Computed properties of CoPd2Ni (Pmmm)

The starting structure is that of CoPt (P4/mmm), with half of the Co replaced by Ni and Pt replaced by Pd in one ordered arrangement.

Quantum ESPRESSO relaxed the cell in PBEsol, with GBRV 1.5 ultrasoft PBEsol pseudopotentials, cutoffs of 45 Ry for the orbitals and 360 Ry for the density, and Gaussian smearing of 0.1 eV. That geometry also served for r2SCAN (VASP). A copy was also relaxed with the machine-learned potential PET-OMat-S.

Computing times, on virtual CPUs of a shared Intel Xeon server
Method | k-points | One run
PBEsol (Quantum ESPRESSO) | 15×11×8 | 2.1 min on 8 CPUs
r2SCAN (VASP) | 15×11×8 | not given
PET-OMat-S | n/a | under 1 s on 1 CPU
One run is the wall time to compute the 4-atom cell from scratch, at fixed geometry with those k-points, plus any analysis of its bands, orbitals and charges, which differs between methods.

The Fermi velocity is from interpolated bands, which at times puts it 10 to 20% too low. The density of states is a broadened average over interpolated bands, and can be 20% or more from the value at the Fermi level itself. Bulk CoPd2Ni was computed with parallel spins. At its relaxed geometry under PBEsol, the lower of two antiparallel starts ends about 80 meV per magnetic atom higher, and no other order was tried.

data_CoPd2Ni
_symmetry_space_group_name_H-M 'Pmmm'
_symmetry_Int_Tables_number 47
_cell_length_a 2.649
_cell_length_b 3.608
_cell_length_c 5.302
_cell_angle_alpha 90
_cell_angle_beta 90
_cell_angle_gamma 90
loop_
_atom_site_label
_atom_site_fract_x
_atom_site_fract_y
_atom_site_fract_z
Co1 0 0 0.5
Ni1 0 0 0
Pd1 0.5 0.5 0.2509

At 0 K, PET-OMat-S finds it unstable, with imaginary vibration in a supercell of 64 atoms (down to 38i cm⁻¹). In PBEsol it is unstable against its elements.

Property | PBEsol | PET-OMat-S | r2SCAN
Formation energy (eV/atom) | 0.048 | 0.043 | n/a
Spin moment per atom (μB) | 0.84 | n/a | 0.87
Volume per atom (Å³) | 12.67 | 13.21 | n/a
Bulk modulus (GPa) | n/a | 158 | n/a
Density of states at E_F (states/eV per atom) | 1.19 | n/a | 0.98
Mean Fermi velocity (10⁵ m/s) | 2.8 | n/a | 3.2

It has no band gap in PBEsol, and the states at the Fermi level are mainly Co d, Ni d and Pd d.